Relaxed structures: SnPtSe4

In SnPtSe4, one Pt atom in 4 was replaced by Cr or Bi. All runs used one cell of 24 atoms, in which the atoms and the lattice relaxed.

Cr substituting for Pt in SnPtSe4 (P-3m1), 1 in 4, spin-polarized, relaxed in rVV10:
{"group": "P-3m1", "cell": {"a": 7.748, "c": 11.121}, "sites": [["Cr", "1b", 0, 0, 0.5], ["Pt", "3f", 0, 0.5, 0.5], ["Se", "2d", "1/3", "2/3", 0.146], ["Se", "2d", "1/3", "2/3", 0.6141], ["Se", "6i", 0.1661, 0.3322, 0.3833], ["Se", "6i", 0.1666, 0.3332, 0.8524], ["Sn", "1a", 0, 0, 0], ["Sn", "3e", 0, 0.5, 0]]}

Bi substituting for Pt in SnPtSe4 (P-3m1), 1 in 4, relaxed in rVV10:
{"group": "P-3m1", "cell": {"a": 7.87, "c": 11.176}, "sites": [["Bi", "1b", 0, 0, 0.5], ["Pt", "3f", 0, 0.5, 0.5], ["Se", "2d", "1/3", "2/3", 0.1431], ["Se", "2d", "1/3", "2/3", 0.616], ["Se", "6i", 0.1668, 0.3336, 0.8535], ["Se", "6i", 0.1828, 0.3655, 0.3727], ["Sn", "1a", 0, 0, 0], ["Sn", "3e", 0, 0.5, 0]]}
